Relaxed structures: ScAlO3

Biaxial strain was applied to ScAlO3 in the (001) plane. Positive strain is tensile. The atoms and the rest of the lattice relaxed, so that the only stress is the imposed one.

ScAlO3 (Pnma), -2.4% biaxial strain in the (001) plane, relaxed in PBE (VASP):
{"group": "Pnma", "cell": {"a": 5.137, "b": 7.124, "c": 5.057}, "sites": [["Al", "4b", 0, 0, 0.5], ["O", "4c", 0.0431, 0.75, 0.6191], ["O", "8d", 0.1945, 0.5604, 0.1927], ["Sc", "4c", 0.0642, 0.25, 0.9834]]}

ScAlO3 (Pnma), -1.2% biaxial strain in the (001) plane, relaxed in PBE (VASP):
{"group": "Pnma", "cell": {"a": 5.2, "b": 7.211, "c": 5.015}, "sites": [["Al", "4b", 0, 0, 0.5], ["O", "4c", 0.0445, 0.75, 0.6207], ["O", "8d", 0.1949, 0.5615, 0.1924], ["Sc", "4c", 0.0663, 0.25, 0.9806]]}

ScAlO3 (Pnma), +1.2% biaxial strain in the (001) plane, relaxed in PBE (VASP):
{"group": "Pnma", "cell": {"a": 5.327, "b": 7.387, "c": 4.934}, "sites": [["Al", "4b", 0, 0, 0.5], ["O", "4c", 0.0464, 0.75, 0.6236], ["O", "8d", 0.1954, 0.5635, 0.1924], ["Sc", "4c", 0.07, 0.25, 0.9755]]}

ScAlO3 (Pnma), +2.4% biaxial strain in the (001) plane, relaxed in PBE (VASP):
{"group": "Pnma", "cell": {"a": 5.39, "b": 7.474, "c": 4.896}, "sites": [["Al", "4b", 0, 0, 0.5], ["O", "4c", 0.0468, 0.75, 0.625], ["O", "8d", 0.1955, 0.5645, 0.1927], ["Sc", "4c", 0.0717, 0.25, 0.9731]]}

ScAlO3 (Pnma), +2.4% biaxial strain in the (001) plane, other dimensions held, relaxed in PBE (VASP):
{"group": "Pnma", "cell": {"a": 5.39, "b": 7.474, "c": 4.974}, "sites": [["Al", "4b", 0, 0, 0.5], ["O", "4c", 0.0478, 0.75, 0.6255], ["O", "8d", 0.1957, 0.5646, 0.1944], ["Sc", "4c", 0.0695, 0.25, 0.9749]]}
